Relaxed structures: HfPd2In

Biaxial strain was applied to HfPd2In in the (001) plane. Positive strain is tensile. Indices refer to the conventional cell of the ordered crystal (P4/mmm). The atoms and the rest of the lattice relaxed, so that the only stress is the imposed one.

HfPd2In (P4/mmm), relaxed in MS-B86bl (VASP):
{"group": "P4/mmm", "cell": {"a": 3.352, "c": 6.394}, "sites": [["Hf", "1a", 0, 0, 0], ["In", "1b", 0, 0, 0.5], ["Pd", "2h", 0.5, 0.5, 0.228]]}

HfPd2In (P4/mmm), relaxed in HSEsol+SOC (our DFT code):
{"group": "P4/mmm", "cell": {"a": 3.338, "c": 6.321}, "sites": [["Hf", "1a", 0, 0, 0], ["In", "1b", 0, 0, 0.5], ["Pd", "2h", 0.5, 0.5, 0.2295]]}

HfPd2In (P4/mmm), relaxed in optB88-vdW (SIESTA):
{"group": "P4/mmm", "cell": {"a": 3.383, "c": 6.495}, "sites": [["Hf", "1a", 0, 0, 0], ["In", "1b", 0, 0, 0.5], ["Pd", "2h", 0.5, 0.5, 0.225]]}

HfPd2In (P4/mmm), -0.8% biaxial strain in the (001) plane, relaxed in r2SCAN (our DFT code):
{"group": "P4/mmm", "cell": {"a": 3.339, "c": 6.452}, "sites": [["Hf", "1a", 0, 0, 0], ["In", "1b", 0, 0, 0.5], ["Pd", "2h", 0.5, 0.5, 0.2286]]}

HfPd2In (P4/mmm), -0.8% biaxial strain in the (001) plane, relaxed in PBEsol (our DFT code):
{"group": "P4/mmm", "cell": {"a": 3.321, "c": 6.395}, "sites": [["Hf", "1a", 0, 0, 0], ["In", "1b", 0, 0, 0.5], ["Pd", "2h", 0.5, 0.5, 0.2296]]}

HfPd2In (P4/mmm), -0.8% biaxial strain in the (001) plane, relaxed in LDA (VASP):
{"group": "P4/mmm", "cell": {"a": 3.293, "c": 6.328}, "sites": [["Hf", "1a", 0, 0, 0], ["In", "1b", 0, 0, 0.5], ["Pd", "2h", 0.5, 0.5, 0.2291]]}

HfPd2In (P4/mmm), -0.8% biaxial strain in the (001) plane, relaxed in MS-B86bl (VASP):
{"group": "P4/mmm", "cell": {"a": 3.326, "c": 6.459}, "sites": [["Hf", "1a", 0, 0, 0], ["In", "1b", 0, 0, 0.5], ["Pd", "2h", 0.5, 0.5, 0.228]]}

HfPd2In (P4/mmm), -0.8% biaxial strain in the (001) plane, relaxed in r2SCAN+SOC (our DFT code):
{"group": "P4/mmm", "cell": {"a": 3.335, "c": 6.459}, "sites": [["Hf", "1a", 0, 0, 0], ["In", "1b", 0, 0, 0.5], ["Pd", "2h", 0.5, 0.5, 0.2285]]}

HfPd2In (P4/mmm), -0.8% biaxial strain in the (001) plane, relaxed in HSEsol+SOC (our DFT code):
{"group": "P4/mmm", "cell": {"a": 3.311, "c": 6.383}, "sites": [["Hf", "1a", 0, 0, 0], ["In", "1b", 0, 0, 0.5], ["Pd", "2h", 0.5, 0.5, 0.2291]]}

HfPd2In (P4/mmm), +0.8% biaxial strain in the (001) plane, relaxed in r2SCAN (our DFT code):
{"group": "P4/mmm", "cell": {"a": 3.393, "c": 6.331}, "sites": [["Hf", "1a", 0, 0, 0], ["In", "1b", 0, 0, 0.5], ["Pd", "2h", 0.5, 0.5, 0.229]]}

HfPd2In (P4/mmm), +0.8% biaxial strain in the (001) plane, relaxed in PBEsol (our DFT code):
{"group": "P4/mmm", "cell": {"a": 3.374, "c": 6.268}, "sites": [["Hf", "1a", 0, 0, 0], ["In", "1b", 0, 0, 0.5], ["Pd", "2h", 0.5, 0.5, 0.23]]}

HfPd2In (P4/mmm), +0.8% biaxial strain in the (001) plane, relaxed in LDA (VASP):
{"group": "P4/mmm", "cell": {"a": 3.346, "c": 6.2}, "sites": [["Hf", "1a", 0, 0, 0], ["In", "1b", 0, 0, 0.5], ["Pd", "2h", 0.5, 0.5, 0.2296]]}

HfPd2In (P4/mmm), +0.8% biaxial strain in the (001) plane, relaxed in MS-B86bl (VASP):
{"group": "P4/mmm", "cell": {"a": 3.38, "c": 6.336}, "sites": [["Hf", "1a", 0, 0, 0], ["In", "1b", 0, 0, 0.5], ["Pd", "2h", 0.5, 0.5, 0.2284]]}

HfPd2In (P4/mmm), +0.8% biaxial strain in the (001) plane, relaxed in r2SCAN+SOC (our DFT code):
{"group": "P4/mmm", "cell": {"a": 3.389, "c": 6.334}, "sites": [["Hf", "1a", 0, 0, 0], ["In", "1b", 0, 0, 0.5], ["Pd", "2h", 0.5, 0.5, 0.2291]]}

HfPd2In (P4/mmm), +0.8% biaxial strain in the (001) plane, relaxed in HSEsol+SOC (our DFT code):
{"group": "P4/mmm", "cell": {"a": 3.365, "c": 6.265}, "sites": [["Hf", "1a", 0, 0, 0], ["In", "1b", 0, 0, 0.5], ["Pd", "2h", 0.5, 0.5, 0.2298]]}

HfPd2In (P4/mmm), +1.6% biaxial strain in the (001) plane, relaxed in r2SCAN (our DFT code):
{"group": "P4/mmm", "cell": {"a": 3.42, "c": 6.277}, "sites": [["Hf", "1a", 0, 0, 0], ["In", "1b", 0, 0, 0.5], ["Pd", "2h", 0.5, 0.5, 0.2295]]}

HfPd2In (P4/mmm), +1.6% biaxial strain in the (001) plane, relaxed in PBEsol (our DFT code):
{"group": "P4/mmm", "cell": {"a": 3.401, "c": 6.211}, "sites": [["Hf", "1a", 0, 0, 0], ["In", "1b", 0, 0, 0.5], ["Pd", "2h", 0.5, 0.5, 0.2304]]}

HfPd2In (P4/mmm), +1.6% biaxial strain in the (001) plane, relaxed in LDA (VASP):
{"group": "P4/mmm", "cell": {"a": 3.372, "c": 6.142}, "sites": [["Hf", "1a", 0, 0, 0], ["In", "1b", 0, 0, 0.5], ["Pd", "2h", 0.5, 0.5, 0.2302]]}

HfPd2In (P4/mmm), +1.6% biaxial strain in the (001) plane, relaxed in MS-B86bl (VASP):
{"group": "P4/mmm", "cell": {"a": 3.406, "c": 6.281}, "sites": [["Hf", "1a", 0, 0, 0], ["In", "1b", 0, 0, 0.5], ["Pd", "2h", 0.5, 0.5, 0.2289]]}

HfPd2In (P4/mmm), +1.6% biaxial strain in the (001) plane, relaxed in r2SCAN+SOC (our DFT code):
{"group": "P4/mmm", "cell": {"a": 3.416, "c": 6.276}, "sites": [["Hf", "1a", 0, 0, 0], ["In", "1b", 0, 0, 0.5], ["Pd", "2h", 0.5, 0.5, 0.2297]]}

HfPd2In (P4/mmm), +1.6% biaxial strain in the (001) plane, relaxed in HSE06 (our DFT code):
{"group": "P4/mmm", "cell": {"a": 3.424, "c": 6.297}, "sites": [["Hf", "1a", 0, 0, 0], ["In", "1b", 0, 0, 0.5], ["Pd", "2h", 0.5, 0.5, 0.2285]]}

HfPd2In (P4/mmm), +1.6% biaxial strain in the (001) plane, relaxed in HSEsol+SOC (our DFT code):
{"group": "P4/mmm", "cell": {"a": 3.391, "c": 6.214}, "sites": [["Hf", "1a", 0, 0, 0], ["In", "1b", 0, 0, 0.5], ["Pd", "2h", 0.5, 0.5, 0.2301]]}

HfPd2In (P4/mmm), +1.6% biaxial strain in the (001) plane, relaxed in optB88-vdW (SIESTA):
{"group": "P4/mmm", "cell": {"a": 3.437, "c": 6.365}, "sites": [["Hf", "1a", 0, 0, 0], ["In", "1b", 0, 0, 0.5], ["Pd", "2h", 0.5, 0.5, 0.2255]]}

HfPd2In (P4/mmm), +1.6% biaxial strain in the (001) plane, other dimensions held, relaxed in r2SCAN (our DFT code):
{"group": "P4/mmm", "cell": {"a": 3.42, "c": 6.387}, "sites": [["Hf", "1a", 0, 0, 0], ["In", "1b", 0, 0, 0.5], ["Pd", "2h", 0.5, 0.5, 0.2264]]}

HfPd2In (P4/mmm), +1.6% biaxial strain in the (001) plane, other dimensions held, relaxed in PBEsol (our DFT code):
{"group": "P4/mmm", "cell": {"a": 3.401, "c": 6.328}, "sites": [["Hf", "1a", 0, 0, 0], ["In", "1b", 0, 0, 0.5], ["Pd", "2h", 0.5, 0.5, 0.2272]]}

HfPd2In (P4/mmm), +1.6% biaxial strain in the (001) plane, other dimensions held, relaxed in LDA (VASP):
{"group": "P4/mmm", "cell": {"a": 3.372, "c": 6.261}, "sites": [["Hf", "1a", 0, 0, 0], ["In", "1b", 0, 0, 0.5], ["Pd", "2h", 0.5, 0.5, 0.2268]]}

HfPd2In (P4/mmm), +1.6% biaxial strain in the (001) plane, other dimensions held, relaxed in MS-B86bl (VASP):
{"group": "P4/mmm", "cell": {"a": 3.406, "c": 6.393}, "sites": [["Hf", "1a", 0, 0, 0], ["In", "1b", 0, 0, 0.5], ["Pd", "2h", 0.5, 0.5, 0.2257]]}

HfPd2In (P4/mmm), +1.6% biaxial strain in the (001) plane, other dimensions held, relaxed in r2SCAN+SOC (our DFT code):
{"group": "P4/mmm", "cell": {"a": 3.416, "c": 6.394}, "sites": [["Hf", "1a", 0, 0, 0], ["In", "1b", 0, 0, 0.5], ["Pd", "2h", 0.5, 0.5, 0.2263]]}

HfPd2In (P4/mmm), +1.6% biaxial strain in the (001) plane, other dimensions held, relaxed in HSEsol+SOC (our DFT code):
{"group": "P4/mmm", "cell": {"a": 3.391, "c": 6.324}, "sites": [["Hf", "1a", 0, 0, 0], ["In", "1b", 0, 0, 0.5], ["Pd", "2h", 0.5, 0.5, 0.2272]]}
